Relaxed structures: Li2AuGa

In Li2AuGa, one Ga atom in 8 was replaced by Al, Zn or Cd. All runs used one cell of 32 atoms, in which the atoms and the lattice relaxed.

Al substituting for Ga in Li2AuGa (F-43m), 1 in 8, relaxed in PBEsol (VASP):
{"group": "F-43m", "cell": {"a": 12.278}, "sites": [["Al", "4a", 0, 0, 0], ["Au", "16e", 0.1234, 0.1234, 0.1234], ["Au", "16e", 0.1251, 0.1251, 0.6251], ["Ga", "4b", 0, 0, 0.5], ["Ga", "24g", 0.0008, 0.25, 0.25], ["Li", "4c", 0.25, 0.25, 0.25], ["Li", "4d", 0.25, 0.25, 0.75], ["Li", "16e", 0.1246, 0.1246, 0.3754], ["Li", "16e", 0.1272, 0.1272, 0.8728], ["Li", "24f", 0, 0, 0.2503]]}

Zn substituting for Ga in Li2AuGa (F-43m), 1 in 8, relaxed in r2SCAN (VASP):
{"group": "F-43m", "cell": {"a": 12.325}, "sites": [["Au", "16e", 0.1248, 0.1248, 0.6248], ["Au", "16e", 0.1262, 0.1262, 0.1262], ["Ga", "4b", 0, 0, 0.5], ["Ga", "24g", 0.0011, 0.25, 0.75], ["Li", "4c", 0.25, 0.25, 0.25], ["Li", "4d", 0.25, 0.25, 0.75], ["Li", "16e", 0.1244, 0.1244, 0.3756], ["Li", "16e", 0.1251, 0.1251, 0.8749], ["Li", "24f", 0, 0, 0.2503], ["Zn", "4a", 0, 0, 0]]}

Zn substituting for Ga in Li2AuGa (F-43m), 1 in 8, relaxed in PBEsol (VASP):
{"group": "F-43m", "cell": {"a": 12.275}, "sites": [["Au", "16e", 0.1248, 0.1248, 0.6248], ["Au", "16e", 0.1261, 0.1261, 0.1261], ["Ga", "4b", 0, 0, 0.5], ["Ga", "24g", 0.0013, 0.25, 0.75], ["Li", "4c", 0.25, 0.25, 0.25], ["Li", "4d", 0.25, 0.25, 0.75], ["Li", "16e", 0.124, 0.124, 0.876], ["Li", "16e", 0.1246, 0.1246, 0.3754], ["Li", "24f", 0, 0, 0.2506], ["Zn", "4a", 0, 0, 0]]}

Cd substituting for Ga in Li2AuGa (F-43m), 1 in 8, relaxed in r2SCAN (VASP):
{"group": "F-43m", "cell": {"a": 12.398}, "sites": [["Au", "16e", 0.125, 0.125, 0.625], ["Au", "16e", 0.1306, 0.1306, 0.1306], ["Cd", "4a", 0, 0, 0], ["Ga", "4b", 0, 0, 0.5], ["Ga", "24g", 0.0011, 0.25, 0.75], ["Li", "4c", 0.25, 0.25, 0.25], ["Li", "4d", 0.25, 0.25, 0.75], ["Li", "16e", 0.1243, 0.1243, 0.3757], ["Li", "16e", 0.1288, 0.1288, 0.8712], ["Li", "24f", 0, 0, 0.2505]]}

Cd substituting for Ga in Li2AuGa (F-43m), 1 in 8, relaxed in PBEsol (VASP):
{"group": "F-43m", "cell": {"a": 12.349}, "sites": [["Au", "16e", 0.1249, 0.1249, 0.6249], ["Au", "16e", 0.1305, 0.1305, 0.1305], ["Cd", "4a", 0, 0, 0], ["Ga", "4b", 0, 0, 0.5], ["Ga", "24g", 0.0013, 0.25, 0.75], ["Li", "4c", 0.25, 0.25, 0.25], ["Li", "4d", 0.25, 0.25, 0.75], ["Li", "16e", 0.1246, 0.1246, 0.3754], ["Li", "16e", 0.1282, 0.1282, 0.8718], ["Li", "24f", 0, 0, 0.2503]]}
